Relaxed structures: Ni2TiAl

One point defect at a time was put into Ni2TiAl: Al vacancy; Al-on-Ni antisite; Ti vacancy. The perfect cell has 32 atoms. Its lattice was held, and the atoms relaxed.

A neutral Al vacancy in Ni2TiAl (Fm-3m), 32-atom cell, relaxed in PBEsol (VASP):
{"group": "Fm-3m", "cell": {"a": 11.653}, "sites": [["Al", "4a", 0, 0, 0], ["Al", "24d", 0, 0.25, 0.25], ["Ni", "32f", 0.1241, 0.1241, 0.1241], ["Ni", "32f", 0.1245, 0.1245, 0.3755], ["Ti", "8c", 0.25, 0.25, 0.25], ["Ti", "24e", 0, 0, 0.2536]]}
